Relaxed structures: In2GaNSb2

Biaxial strain was applied to In2GaNSb2 in the (11-20) plane. Positive strain is tensile. Indices refer to the conventional cell of the ordered crystal (P3m1). The atoms and the rest of the lattice relaxed, so that the only stress is the imposed one.

In2GaNSb2 (P3m1), relaxed in r2SCAN+SOC (our DFT code):
{"group": "P3m1", "cell": {"a": 4.148, "c": 10.467}, "sites": [["Ga", "1b", "1/3", "2/3", 0.9989], ["In", "1a", 0, 0, 0.3802], ["In", "1c", "2/3", "1/3", 0.6308], ["N", "1a", 0, 0, 0.5844], ["Sb", "1b", "1/3", "2/3", 0.2502], ["Sb", "1c", "2/3", "1/3", 0.9055]]}

In2GaNSb2 (P3m1), relaxed in LDA (CP2K):
{"group": "P3m1", "cell": {"a": 4.088, "c": 10.386}, "sites": [["Ga", "1b", "1/3", "2/3", 0.9984], ["In", "1a", 0, 0, 0.3811], ["In", "1c", "2/3", "1/3", 0.6308], ["N", "1a", 0, 0, 0.5858], ["Sb", "1b", "1/3", "2/3", 0.2494], ["Sb", "1c", "2/3", "1/3", 0.9043]]}

In2GaNSb2 (P3m1), -1.5% biaxial strain in the (11-20) plane, relaxed in r2SCAN (our DFT code):
{"group": "Cm", "cell": {"a": 7.08, "b": 4.207, "c": 10.308, "beta": 90.0}, "sites": [["Ga", "2a", 0.4957, 0.5, 0.998], ["In", "2a", 0.167, 0.5, 0.3792], ["In", "2a", 0.3344, 0, 0.6305], ["N", "2a", 0.1647, 0.5, 0.586], ["Sb", "2a", 0.0054, 0, 0.2505], ["Sb", "2a", 0.3327, 0, 0.9058]]}

In2GaNSb2 (P3m1), -1.5% biaxial strain in the (11-20) plane, relaxed in PBEsol (our DFT code):
{"group": "Cm", "cell": {"a": 7.014, "b": 4.177, "c": 10.336, "beta": 90.0}, "sites": [["Ga", "2a", 0.4945, 0.5, 0.9981], ["In", "2a", 0.1682, 0.5, 0.3815], ["In", "2a", 0.3329, 0, 0.6298], ["N", "2a", 0.1647, 0.5, 0.587], ["Sb", "2a", 0.0075, 0, 0.2495], ["Sb", "2a", 0.3321, 0, 0.9041]]}

In2GaNSb2 (P3m1), -1.5% biaxial strain in the (11-20) plane, relaxed in r2SCAN+SOC (our DFT code):
{"group": "Cm", "cell": {"a": 7.077, "b": 4.206, "c": 10.31, "beta": 90.0}, "sites": [["Ga", "2a", 0.4957, 0.5, 0.998], ["In", "2a", 0.1672, 0.5, 0.3794], ["In", "2a", 0.3343, 0, 0.6304], ["N", "2a", 0.1646, 0.5, 0.586], ["Sb", "2a", 0.0055, 0, 0.2505], ["Sb", "2a", 0.3327, 0, 0.9057]]}

In2GaNSb2 (P3m1), -1.5% biaxial strain in the (11-20) plane, relaxed in LDA (CP2K):
{"group": "Cm", "cell": {"a": 6.975, "b": 4.148, "c": 10.228, "beta": 90.0}, "sites": [["Ga", "2a", 0.4956, 0.5, 0.9976], ["In", "2a", 0.1675, 0.5, 0.3804], ["In", "2a", 0.3327, 0, 0.6303], ["N", "2a", 0.1651, 0.5, 0.5875], ["Sb", "2a", 0.0062, 0, 0.2498], ["Sb", "2a", 0.3328, 0, 0.9046]]}

In2GaNSb2 (P3m1), +1.5% biaxial strain in the (11-20) plane, relaxed in r2SCAN (our DFT code):
{"group": "Cm", "cell": {"a": 7.295, "b": 4.091, "c": 10.622, "beta": 90.0}, "sites": [["Ga", "2a", 0.4968, 0.5, 0.0002], ["In", "2a", 0.1699, 0.5, 0.3687], ["In", "2a", 0.3322, 0, 0.6195], ["N", "2a", 0.3301, 0, 0.4174], ["Sb", "2a", 0.0041, 0, 0.7499], ["Sb", "2a", 0.1669, 0.5, 0.0943]]}

In2GaNSb2 (P3m1), +1.5% biaxial strain in the (11-20) plane, relaxed in PBEsol (our DFT code):
{"group": "Cm", "cell": {"a": 7.228, "b": 4.054, "c": 10.651, "beta": 90.0}, "sites": [["Ga", "2a", 0.4967, 0.5, 0.0002], ["In", "2a", 0.1676, 0.5, 0.3695], ["In", "2a", 0.3329, 0, 0.6169], ["N", "2a", 0.3312, 0, 0.4162], ["Sb", "2a", 0.0046, 0, 0.7512], ["Sb", "2a", 0.167, 0.5, 0.0961]]}

In2GaNSb2 (P3m1), +1.5% biaxial strain in the (11-20) plane, relaxed in r2SCAN+SOC (our DFT code):
{"group": "Cm", "cell": {"a": 7.292, "b": 4.094, "c": 10.624, "beta": 90.0}, "sites": [["Ga", "2a", 0.497, 0.5, 0.0002], ["In", "2a", 0.1698, 0.5, 0.3688], ["In", "2a", 0.3325, 0, 0.6193], ["N", "2a", 0.33, 0, 0.4173], ["Sb", "2a", 0.0039, 0, 0.75], ["Sb", "2a", 0.1668, 0.5, 0.0944]]}

In2GaNSb2 (P3m1), +1.5% biaxial strain in the (11-20) plane, relaxed in LDA (CP2K):
{"group": "Cm", "cell": {"a": 7.187, "b": 4.032, "c": 10.54, "beta": 90.0}, "sites": [["Ga", "2a", 0.4968, 0.5, 0.0007], ["In", "2a", 0.1674, 0.5, 0.3689], ["In", "2a", 0.333, 0, 0.6182], ["N", "2a", 0.3313, 0, 0.4158], ["Sb", "2a", 0.0046, 0, 0.7508], ["Sb", "2a", 0.1669, 0.5, 0.0957]]}

In2GaNSb2 (P3m1), +3% biaxial strain in the (11-20) plane, relaxed in r2SCAN (our DFT code):
{"group": "Cm", "cell": {"a": 7.403, "b": 4.039, "c": 10.779, "beta": 90.0}, "sites": [["Ga", "2a", 0.4948, 0.5, 0.9993], ["In", "2a", 0.1766, 0.5, 0.368], ["In", "2a", 0.3298, 0, 0.6192], ["N", "2a", 0.3248, 0, 0.4194], ["Sb", "2a", 0.0063, 0, 0.75], ["Sb", "2a", 0.1679, 0.5, 0.0939]]}

In2GaNSb2 (P3m1), +3% biaxial strain in the (11-20) plane, relaxed in PBEsol (our DFT code):
{"group": "Cm", "cell": {"a": 7.334, "b": 3.99, "c": 10.808, "beta": 90.0}, "sites": [["Ga", "2a", 0.4938, 0.5, 0.999], ["In", "2a", 0.1701, 0.5, 0.3695], ["In", "2a", 0.3316, 0, 0.6162], ["N", "2a", 0.3281, 0, 0.4179], ["Sb", "2a", 0.0083, 0, 0.7513], ["Sb", "2a", 0.1682, 0.5, 0.0963]]}

In2GaNSb2 (P3m1), +3% biaxial strain in the (11-20) plane, relaxed in r2SCAN+SOC (our DFT code):
{"group": "Cm", "cell": {"a": 7.4, "b": 4.042, "c": 10.781, "beta": 90.0}, "sites": [["Ga", "2a", 0.4949, 0.5, 0.9992], ["In", "2a", 0.1763, 0.5, 0.3683], ["In", "2a", 0.3302, 0, 0.619], ["N", "2a", 0.3246, 0, 0.4194], ["Sb", "2a", 0.006, 0, 0.75], ["Sb", "2a", 0.1679, 0.5, 0.0941]]}

In2GaNSb2 (P3m1), +3% biaxial strain in the (11-20) plane, relaxed in LDA (CP2K):
{"group": "Cm", "cell": {"a": 7.293, "b": 3.974, "c": 10.696, "beta": 90.0}, "sites": [["Ga", "2a", 0.4947, 0.5, 0.9996], ["In", "2a", 0.1693, 0.5, 0.3688], ["In", "2a", 0.3313, 0, 0.6175], ["N", "2a", 0.3285, 0, 0.4175], ["Sb", "2a", 0.0077, 0, 0.7508], ["Sb", "2a", 0.1685, 0.5, 0.0957]]}

In2GaNSb2 (P3m1), +3% biaxial strain in the (11-20) plane, other dimensions held, relaxed in r2SCAN (our DFT code):
{"group": "Cm", "cell": {"a": 7.403, "b": 4.15, "c": 10.779, "beta": 90.0}, "sites": [["Ga", "2a", 0.4976, 0.5, 0.9997], ["In", "2a", 0.1738, 0.5, 0.3687], ["In", "2a", 0.3309, 0, 0.6201], ["N", "2a", 0.3274, 0, 0.4198], ["Sb", "2a", 0.0028, 0, 0.7487], ["Sb", "2a", 0.1675, 0.5, 0.0928]]}

In2GaNSb2 (P3m1), +3% biaxial strain in the (11-20) plane, other dimensions held, relaxed in PBEsol (our DFT code):
{"group": "Cm", "cell": {"a": 7.334, "b": 4.111, "c": 10.808, "beta": 90.0}, "sites": [["Ga", "2a", 0.4974, 0.5, 0.9998], ["In", "2a", 0.1701, 0.5, 0.3697], ["In", "2a", 0.3319, 0, 0.6175], ["N", "2a", 0.3295, 0, 0.4187], ["Sb", "2a", 0.0035, 0, 0.75], ["Sb", "2a", 0.1675, 0.5, 0.0944]]}

In2GaNSb2 (P3m1), +3% biaxial strain in the (11-20) plane, other dimensions held, relaxed in r2SCAN+SOC (our DFT code):
{"group": "Cm", "cell": {"a": 7.4, "b": 4.148, "c": 10.781, "beta": 90.0}, "sites": [["Ga", "2a", 0.4976, 0.5, 0.9998], ["In", "2a", 0.1742, 0.5, 0.3689], ["In", "2a", 0.3311, 0, 0.6198], ["N", "2a", 0.327, 0, 0.4198], ["Sb", "2a", 0.0026, 0, 0.7489], ["Sb", "2a", 0.1675, 0.5, 0.0929]]}

In2GaNSb2 (P3m1), +3% biaxial strain in the (11-20) plane, other dimensions held, relaxed in LDA (CP2K):
{"group": "Cm", "cell": {"a": 7.293, "b": 4.088, "c": 10.696, "beta": 90.0}, "sites": [["Ga", "2a", 0.4975, 0.5, 0.0003], ["In", "2a", 0.1695, 0.5, 0.369], ["In", "2a", 0.332, 0, 0.6187], ["N", "2a", 0.3299, 0, 0.4182], ["Sb", "2a", 0.0036, 0, 0.7496], ["Sb", "2a", 0.1675, 0.5, 0.0941]]}
